Relaxed structures: BaY2O4

In BaY2O4, one Ba atom in 8 was replaced by Ca, Rb or Cs. All runs used one cell of 56 atoms, in which the atoms and the lattice relaxed.

BaY2O4 (Fd-3m), relaxed in LDA (VASP):
{"group": "Fd-3m", "origin": 2, "cell": {"a": 9.801}, "sites": [["Ba", "8b", 0.125, 0.125, 0.625], ["O", "32e", 0.0204, 0.0204, 0.2296], ["Y", "16c", 0, 0, 0]]}

BaY2O4 (Fd-3m), relaxed in r2SCAN+SOC (our DFT code):
{"group": "Fd-3m", "origin": 2, "cell": {"a": 9.956}, "sites": [["Ba", "8b", 0.125, 0.125, 0.625], ["O", "32e", 0.0206, 0.0206, 0.2294], ["Y", "16c", 0, 0, 0]]}

Ca substituting for Ba in BaY2O4 (Fd-3m), 1 in 8, relaxed in r2SCAN (our DFT code):
{"group": "P-43m", "cell": {"a": 9.913}, "sites": [["Ba", "3d", 0, 0, 0.5], ["Ba", "4e", 0.2511, 0.2511, 0.2511], ["Ca", "1b", 0.5, 0.5, 0.5], ["O", "4e", 0.1047, 0.1047, 0.1047], ["O", "4e", 0.3649, 0.3649, 0.6351], ["O", "12i", 0.1019, 0.3946, 0.3946], ["O", "12i", 0.1477, 0.1477, 0.644], ["Y", "4e", 0.1257, 0.1257, 0.8743], ["Y", "12i", 0.1277, 0.377, 0.623]]}

Ca substituting for Ba in BaY2O4 (Fd-3m), 1 in 8, relaxed in PBEsol (our DFT code):
{"group": "P-43m", "cell": {"a": 9.841}, "sites": [["Ba", "3d", 0, 0, 0.5], ["Ba", "4e", 0.251, 0.251, 0.251], ["Ca", "1b", 0.5, 0.5, 0.5], ["O", "4e", 0.1049, 0.1049, 0.1049], ["O", "4e", 0.3648, 0.3648, 0.6352], ["O", "12i", 0.1022, 0.3944, 0.3944], ["O", "12i", 0.1474, 0.1474, 0.6439], ["Y", "4e", 0.1257, 0.1257, 0.8743], ["Y", "12i", 0.1277, 0.377, 0.623]]}

Ca substituting for Ba in BaY2O4 (Fd-3m), 1 in 8, relaxed in r2SCAN+SOC (our DFT code):
{"group": "P-43m", "cell": {"a": 9.912}, "sites": [["Ba", "3d", 0, 0, 0.5], ["Ba", "4e", 0.2511, 0.2511, 0.2511], ["Ca", "1b", 0.5, 0.5, 0.5], ["O", "4e", 0.1047, 0.1047, 0.1047], ["O", "4e", 0.3649, 0.3649, 0.6351], ["O", "12i", 0.1019, 0.3946, 0.3946], ["O", "12i", 0.1477, 0.1477, 0.644], ["Y", "4e", 0.1257, 0.1257, 0.8743], ["Y", "12i", 0.1277, 0.377, 0.623]]}

Ca substituting for Ba in BaY2O4 (Fd-3m), 1 in 8, relaxed in HSE06 (our DFT code):
{"group": "P-43m", "cell": {"a": 9.891}, "sites": [["Ba", "3d", 0, 0, 0.5], ["Ba", "4e", 0.251, 0.251, 0.251], ["Ca", "1b", 0.5, 0.5, 0.5], ["O", "4e", 0.1048, 0.1048, 0.1048], ["O", "4e", 0.3646, 0.3646, 0.6354], ["O", "12i", 0.1023, 0.3946, 0.3946], ["O", "12i", 0.1475, 0.1475, 0.644], ["Y", "4e", 0.1257, 0.1257, 0.8743], ["Y", "12i", 0.1276, 0.377, 0.623]]}

Rb substituting for Ba in BaY2O4 (Fd-3m), 1 in 8, relaxed in r2SCAN (our DFT code):
{"group": "P-43m", "cell": {"a": 9.968}, "sites": [["Ba", "3d", 0, 0, 0.5], ["Ba", "4e", 0.2513, 0.2513, 0.2513], ["O", "4e", 0.1046, 0.1046, 0.1046], ["O", "4e", 0.349, 0.349, 0.651], ["O", "12i", 0.1041, 0.3956, 0.3956], ["O", "12i", 0.1446, 0.1446, 0.6462], ["Rb", "1b", 0.5, 0.5, 0.5], ["Y", "4e", 0.125, 0.125, 0.875], ["Y", "12i", 0.1262, 0.375, 0.625]]}

Rb substituting for Ba in BaY2O4 (Fd-3m), 1 in 8, relaxed in PBEsol (our DFT code):
{"group": "P-43m", "cell": {"a": 9.893}, "sites": [["Ba", "3d", 0, 0, 0.5], ["Ba", "4e", 0.2513, 0.2513, 0.2513], ["O", "4e", 0.1048, 0.1048, 0.1048], ["O", "4e", 0.3492, 0.3492, 0.6508], ["O", "12i", 0.1044, 0.3954, 0.3954], ["O", "12i", 0.1443, 0.1443, 0.6459], ["Rb", "1b", 0.5, 0.5, 0.5], ["Y", "4e", 0.125, 0.125, 0.875], ["Y", "12i", 0.1261, 0.375, 0.625]]}

Rb substituting for Ba in BaY2O4 (Fd-3m), 1 in 8, relaxed in r2SCAN+SOC (our DFT code):
{"group": "P-43m", "cell": {"a": 9.967}, "sites": [["Ba", "3d", 0, 0, 0.5], ["Ba", "4e", 0.2511, 0.2511, 0.2511], ["O", "4e", 0.1045, 0.1045, 0.1045], ["O", "4e", 0.349, 0.349, 0.651], ["O", "12i", 0.1041, 0.3956, 0.3956], ["O", "12i", 0.1445, 0.1445, 0.6462], ["Rb", "1b", 0.5, 0.5, 0.5], ["Y", "4e", 0.125, 0.125, 0.875], ["Y", "12i", 0.1261, 0.375, 0.625]]}

Rb substituting for Ba in BaY2O4 (Fd-3m), 1 in 8, relaxed in HSE06 (our DFT code) (doubtful: the run may have ended in a false, metastable or unconverged electronic or spin state):
{"group": "P-43m", "cell": {"a": 9.945}, "sites": [["Ba", "3d", 0, 0, 0.5], ["Ba", "4e", 0.2512, 0.2512, 0.2512], ["O", "4e", 0.1047, 0.1047, 0.1047], ["O", "4e", 0.3488, 0.3488, 0.6512], ["O", "12i", 0.1043, 0.3955, 0.3955], ["O", "12i", 0.1444, 0.1444, 0.646], ["Rb", "1b", 0.5, 0.5, 0.5], ["Y", "4e", 0.125, 0.125, 0.875], ["Y", "12i", 0.1259, 0.375, 0.625]]}

Cs substituting for Ba in BaY2O4 (Fd-3m), 1 in 8, relaxed in r2SCAN (our DFT code):
{"group": "P-43m", "cell": {"a": 9.984}, "sites": [["Ba", "3d", 0, 0, 0.5], ["Ba", "4e", 0.2511, 0.2511, 0.2511], ["Cs", "1b", 0.5, 0.5, 0.5], ["O", "4e", 0.1045, 0.1045, 0.1045], ["O", "4e", 0.3459, 0.3459, 0.6541], ["O", "12i", 0.1046, 0.3959, 0.3959], ["O", "12i", 0.144, 0.144, 0.6465], ["Y", "4e", 0.1247, 0.1247, 0.8753], ["Y", "12i", 0.1244, 0.3744, 0.6256]]}

Cs substituting for Ba in BaY2O4 (Fd-3m), 1 in 8, relaxed in PBEsol (our DFT code):
{"group": "P-43m", "cell": {"a": 9.909}, "sites": [["Ba", "3d", 0, 0, 0.5], ["Ba", "4e", 0.2511, 0.2511, 0.2511], ["Cs", "1b", 0.5, 0.5, 0.5], ["O", "4e", 0.1047, 0.1047, 0.1047], ["O", "4e", 0.3463, 0.3463, 0.6537], ["O", "12i", 0.1049, 0.3957, 0.3957], ["O", "12i", 0.1437, 0.1437, 0.6463], ["Y", "4e", 0.1247, 0.1247, 0.8753], ["Y", "12i", 0.1246, 0.3744, 0.6256]]}

Cs substituting for Ba in BaY2O4 (Fd-3m), 1 in 8, relaxed in LDA (VASP):
{"group": "P-43m", "cell": {"a": 9.825}, "sites": [["Ba", "3d", 0, 0, 0.5], ["Ba", "4e", 0.2511, 0.2511, 0.2511], ["Cs", "1b", 0.5, 0.5, 0.5], ["O", "4e", 0.1047, 0.1047, 0.1047], ["O", "4e", 0.3465, 0.3465, 0.6535], ["O", "12i", 0.1048, 0.3958, 0.3958], ["O", "12i", 0.1439, 0.1439, 0.6463], ["Y", "4e", 0.1247, 0.1247, 0.8753], ["Y", "12i", 0.1245, 0.3744, 0.6256]]}

Cs substituting for Ba in BaY2O4 (Fd-3m), 1 in 8, relaxed in r2SCAN+SOC (our DFT code):
{"group": "P-43m", "cell": {"a": 9.983}, "sites": [["Ba", "3d", 0, 0, 0.5], ["Ba", "4e", 0.251, 0.251, 0.251], ["Cs", "1b", 0.5, 0.5, 0.5], ["O", "4e", 0.1045, 0.1045, 0.1045], ["O", "4e", 0.3461, 0.3461, 0.6539], ["O", "12i", 0.1046, 0.3959, 0.3959], ["O", "12i", 0.1441, 0.1441, 0.6464], ["Y", "4e", 0.1247, 0.1247, 0.8753], ["Y", "12i", 0.1242, 0.3744, 0.6256]]}

Cs substituting for Ba in BaY2O4 (Fd-3m), 1 in 8, relaxed in HSE06 (our DFT code) (doubtful: the run may have ended in a false, metastable or unconverged electronic or spin state):
{"group": "P-43m", "cell": {"a": 9.961}, "sites": [["Ba", "3d", 0, 0, 0.5], ["Ba", "4e", 0.251, 0.251, 0.251], ["Cs", "1b", 0.5, 0.5, 0.5], ["O", "4e", 0.1046, 0.1046, 0.1046], ["O", "4e", 0.3462, 0.3462, 0.6538], ["O", "12i", 0.1047, 0.3957, 0.3957], ["O", "12i", 0.144, 0.144, 0.6462], ["Y", "4e", 0.1247, 0.1247, 0.8753], ["Y", "12i", 0.1241, 0.3744, 0.6256]]}
